Relaxed structures: NaHoS2

In NaHoS2, every S atom was replaced by O or Te. Each began in the structure of NaHoS2, and the atoms and the lattice relaxed within its symmetry.

NaHoS2 (R-3m), spin-polarized, not the ground state, relaxed in PBEsol (our DFT code):
{"group": "R-3m", "cell": {"a": 3.927, "c": 19.645}, "sites": [["Ho", "3b", 0, 0, 0.5], ["Na", "3a", 0, 0, 0], ["S", "6c", 0, 0, 0.2419]]}

NaHoS2 (R-3m), spin-polarized, not the ground state, relaxed in r2SCAN (our DFT code):
{"group": "R-3m", "cell": {"a": 3.961, "c": 19.789}, "sites": [["Ho", "3b", 0, 0, 0.5], ["Na", "3a", 0, 0, 0], ["S", "6c", 0, 0, 0.2423]]}

NaHoO2 (R-3m), spin-polarized, relaxed in PBEsol (our DFT code):
{"group": "R-3m", "cell": {"a": 3.374, "c": 16.474}, "sites": [["Ho", "3b", 0, 0, 0.5], ["Na", "3a", 0, 0, 0], ["O", "6c", 0, 0, 0.2372]]}

NaHoO2 (R-3m), spin-polarized, relaxed in rVV10+U (VASP):
{"group": "R-3m", "cell": {"a": 3.418, "c": 16.602}, "sites": [["Ho", "3b", 0, 0, 0.5], ["Na", "3a", 0, 0, 0], ["O", "6c", 0, 0, 0.2387]]}

NaHoO2 (R-3m), spin-polarized, relaxed in r2SCAN (our DFT code):
{"group": "R-3m", "cell": {"a": 3.394, "c": 16.474}, "sites": [["Ho", "3b", 0, 0, 0.5], ["Na", "3a", 0, 0, 0], ["O", "6c", 0, 0, 0.2377]]}
